Relaxed structures: LaBr3

The outermost plane of Br on both faces of a (0001) film of LaBr3 was replaced by Cl or I. The film has 20 atoms in its cell. They relaxed, at the in-plane lattice that an earlier step gave it.

A (0001) film of LaBr3, about 11 Å thick, relaxed in PBEsol:
20
Lattice="7.9246 0 0 -3.9623 6.8629 0 0 0 21.9009" pbc="T T F"
Br 4.93 0.397 6.282
Br 1.841 2.395 6.282
Br 5.116 4.071 6.282
La 0 4.575 6.801
La 3.962 2.288 8.568
Br -0.829 2.548 8.808
Br 2.17 4.871 8.808
Br -1.341 6.307 8.808
Br 5.116 0.609 10.95
Br 1.932 2.128 10.95
Br 4.839 4.126 10.95
La 0 4.575 10.95
Br -0.829 2.548 13.093
Br 2.17 4.871 13.093
Br -1.341 6.307 13.093
La 3.962 2.288 13.333
La 0 4.575 15.1
Br 4.93 0.397 15.619
Br 1.841 2.395 15.619
Br 5.116 4.071 15.619

A (0001) film of LaBr3, about 11 Å thick, with Cl for the outermost Br, relaxed in PBEsol:
20
Lattice="7.9246 0 0 -3.9623 6.8629 0 0 0 22.3381" pbc="T T F"
Cl 4.728 0.347 6.64
Cl 1.899 2.595 6.64
Cl 5.26 3.921 6.64
La 0 4.575 7.075
La 3.962 2.288 8.741
Br -0.783 2.509 9.052
Br 2.181 4.93 9.052
Br -1.397 6.287 9.052
Br 5.075 0.618 11.169
Br 1.96 2.158 11.169
Br 4.851 4.086 11.169
La 0 4.575 11.169
Br -0.783 2.509 13.286
Br 2.181 4.93 13.286
Br -1.397 6.287 13.286
La 3.962 2.288 13.597
La 0 4.575 15.263
Cl 4.728 0.347 15.698
Cl 1.899 2.595 15.698
Cl 5.26 3.921 15.698

A (0001) film of LaBr3, about 11 Å thick, with I for the outermost Br, relaxed in PBEsol:
20
Lattice="7.9246 0 0 -3.9623 6.8629 0 0 0 22.3381" pbc="T T F"
I 5.256 0.446 6.303
I 1.721 2.089 6.303
I 4.911 4.329 6.303
La 0 4.575 6.947
La 3.962 2.288 8.819
Br -0.881 2.606 9
Br 2.146 4.797 9
Br -1.265 6.323 9
Br 5.162 0.604 11.169
Br 1.905 2.09 11.169
Br 4.82 4.168 11.169
La 0 4.575 11.169
Br -0.881 2.606 13.338
Br 2.146 4.797 13.338
Br -1.265 6.323 13.338
La 3.962 2.288 13.519
La 0 4.575 15.391
I 5.256 0.446 16.035
I 1.721 2.089 16.035
I 4.911 4.329 16.035
